Relaxed structures: TiTaW2N4

Hydrostatic pressure was applied to TiTaW2N4. The atoms and the lattice relaxed at each pressure.

TiTaW2N4 (P3m1), at 1.5 GPa, relaxed in PBE (VASP):
{"group": "P3m1", "cell": {"a": 3.068, "c": 12.016}, "sites": [["N", "1a", 0, 0, 0.2751], ["N", "1a", 0, 0, 0.7576], ["N", "1c", "2/3", "1/3", 0.0145], ["N", "1c", "2/3", "1/3", 0.5009], ["Ta", "1c", "2/3", "1/3", 0.1801], ["Ti", "1a", 0, 0, 0.4354], ["W", "1a", 0, 0, 0.9205], ["W", "1c", "2/3", "1/3", 0.6659]]}

TiTaW2N4 (P3m1), at 3 GPa, relaxed in PBE (VASP):
{"group": "P3m1", "cell": {"a": 3.059, "c": 12.014}, "sites": [["N", "1a", 0, 0, 0.2752], ["N", "1a", 0, 0, 0.7577], ["N", "1c", "2/3", "1/3", 0.0146], ["N", "1c", "2/3", "1/3", 0.5009], ["Ta", "1c", "2/3", "1/3", 0.1801], ["Ti", "1a", 0, 0, 0.4352], ["W", "1a", 0, 0, 0.9204], ["W", "1c", "2/3", "1/3", 0.6658]]}

TiTaW2N4 (P3m1), at 4.5 GPa, relaxed in PBE (VASP):
{"group": "P3m1", "cell": {"a": 3.05, "c": 12.012}, "sites": [["N", "1a", 0, 0, 0.2754], ["N", "1a", 0, 0, 0.7578], ["N", "1c", "2/3", "1/3", 0.0147], ["N", "1c", "2/3", "1/3", 0.501], ["Ta", "1c", "2/3", "1/3", 0.18], ["Ti", "1a", 0, 0, 0.435], ["W", "1a", 0, 0, 0.9204], ["W", "1c", "2/3", "1/3", 0.6656]]}

TiTaW2N4 (P3m1), at 6 GPa, relaxed in PBE (VASP):
{"group": "P3m1", "cell": {"a": 3.042, "c": 12.01}, "sites": [["N", "1a", 0, 0, 0.2756], ["N", "1a", 0, 0, 0.7579], ["N", "1c", "2/3", "1/3", 0.0149], ["N", "1c", "2/3", "1/3", 0.501], ["Ta", "1c", "2/3", "1/3", 0.1799], ["Ti", "1a", 0, 0, 0.4348], ["W", "1a", 0, 0, 0.9204], ["W", "1c", "2/3", "1/3", 0.6655]]}
